Computed properties of Li2InAlS4 (I-42m)

Li2InAlS4 was derived from Li2InAlSe4 (I-42m) by replacing Se by S.

HSE06: hybrid DFT (our DFT code), gave the structure
r2SCAN: meta-GGA DFT (our DFT code), relaxed for itself
PET-MAD-S 1.6: machine-learned potential, relaxed for itself
mBEEF: meta-GGA DFT (VASP), at the HSE06 geometry

Computing times, on virtual CPUs of a shared Intel Xeon server
Method | k-points | One run
HSE06 (our DFT code) | 3×3×3 | 1.8 min on 1 CPU
r2SCAN (our DFT code) | 7×7×7 | 3.1 min on 1 CPU
mBEEF (VASP) | 7×7×7 | not given
r2SCAN+D3(BJ)-ATM (our DFT code) | 7×7×7 | 70 s on 1 CPU
r2SCAN50 (our DFT code) | 3×3×3 | 2.7 min on 1 CPU
PET-MAD-S 1.6 | n/a | under 1 s on 1 CPU
One run is the wall time to compute the 8-atom cell from scratch, at fixed geometry with those k-points, plus any analysis of its bands, orbitals and charges, which differs between methods. Semilocal runs correct the energies, forces and stresses of HSE06 (our DFT code) and r2SCAN50 (our DFT code) for a coarse k-mesh, and a single run's time leaves them out.

The formation energy's elemental references include the S8 molecule. mBEEF is a meta-GGA that was fitted to molecules, solids and adsorption together. mBEEF typically makes a semiconductor's gap 0.5 eV too narrow. The HSE06 k-mesh is coarse, which can put its gap about 0.05 eV off.

data_Li2InAlS4
_symmetry_space_group_name_H-M 'I-42m'
_symmetry_Int_Tables_number 121
_cell_length_a 5.413
_cell_length_b 5.413
_cell_length_c 11.477
_cell_angle_alpha 90
_cell_angle_beta 90
_cell_angle_gamma 90
loop_
_atom_site_label
_atom_site_fract_x
_atom_site_fract_y
_atom_site_fract_z
Li1 0 0.5 0.25
Al1 0 0 0.5
S1 0.2672 0.2672 0.1218
In1 0 0 0

Li has 4 S at 2.42 Å; Al has 4 S at 2.26 Å; In has 4 S at 2.48 Å.

Property | Method and value
Band gap (eV) | HSE06 gives 3.40, r2SCAN gives 2.75, mBEEF gives 2.99
Formation energy (eV/atom) | HSE06 gives −1.246, r2SCAN gives −1.316, PET-MAD-S 1.6 gives −1.326
Volume per atom (Å³) | HSE06 gives 21.02, r2SCAN gives 21.04, PET-MAD-S 1.6 gives 21.07
Bulk modulus (GPa) | PET-MAD-S 1.6 gives 47
Harmonic-mean electron mass (m_e) | r2SCAN gives 0.304
Harmonic-mean hole mass (m_e) | r2SCAN gives 1.36

In HSE06 the gap is indirect. r2SCAN50 typically makes a semiconductor's gap 2.2 eV too wide. The hybrid r2SCAN50 in our DFT code disagrees on the band gap, giving 6.17 eV.

At 0 K, HSE06 finds no imaginary vibration at the zone centre.